Crystal record: SrMg6La5 (Immm)

The starting structure is a calculated one from the Alexandria database (agm006113694).

Method
We optimised the atoms and lattice with plane-wave r2SCAN in our DFT code, keeping the symmetry. We then ran the hybrid HSE06 (our DFT code) on the result. For comparison we relaxed it with PBEsol (our DFT code) and the machine-learned potential PET-MAD-S 1.6.

Computing times, on virtual CPUs of a shared AMD EPYC server
Method | k-points | One run
r2SCAN (our DFT code) | 5×5×5 | 94 s on 1 CPU
r2SCAN (VASP) | 5×5×5 | not given
PBEsol (our DFT code) | 5×5×5 | 86 s on 1 CPU
r2SCAN+SOC (our DFT code) | 5×5×5 | 78 s on 4 CPUs
HSE06 (our DFT code) | 5×5×5 | 64 s on 8 CPUs
PET-MAD-S 1.6 | n/a | under 1 s on 1 CPU
One run is the wall time to compute the 12-atom cell from scratch, at fixed geometry with those k-points, plus any analysis of its bands, orbitals and charges, which differs between methods.

HSE06 tends to make a metal's bands too wide and its moments too large, so a GGA is often nearer to measurement. The density of states is a broadened average over interpolated bands, and can be 20% or more from the value at the Fermi level itself.

Structure
data_SrMg6La5
_symmetry_space_group_name_H-M 'Immm'
_symmetry_Int_Tables_number 71
_cell_length_a 5.67
_cell_length_b 8.021
_cell_length_c 17.003
_cell_angle_alpha 90
_cell_angle_beta 90
_cell_angle_gamma 90
loop_
_atom_site_label
_atom_site_fract_x
_atom_site_fract_y
_atom_site_fract_z
Mg1 0 0.2358 0.5
Mg2 0 0.2561 0.1687
Sr1 0 0 0
La1 0 0.5 0
La2 0 0 0.33
La3 0.5 0 0.1648

Stability
At 0 K, PBEsol finds no imaginary vibration at the zone centre.

Properties
Property | r2SCAN | HSE06 | PBEsol | PET-MAD-S 1.6
Formation energy (eV/atom) | −0.101 | n/a | −0.074 | −0.111
Volume per atom (Å³) | 32.22 | n/a | 30.57 | 32.22
Bulk modulus (GPa) | n/a | n/a | 34 | 30
Density of states within 0.4 eV of E_F (states/eV per atom) | 1.00 | 0.87 | 1.02 | n/a
Shear modulus (GPa) | n/a | n/a | 20 | 17
Debye temperature from elasticity (K) | n/a | n/a | 231 | 215
Highest phonon at Γ (cm⁻¹) | n/a | n/a | 201 | 194

It has no band gap in r2SCAN, and the states at the Fermi level are mainly La d. It has none in HSE06 either.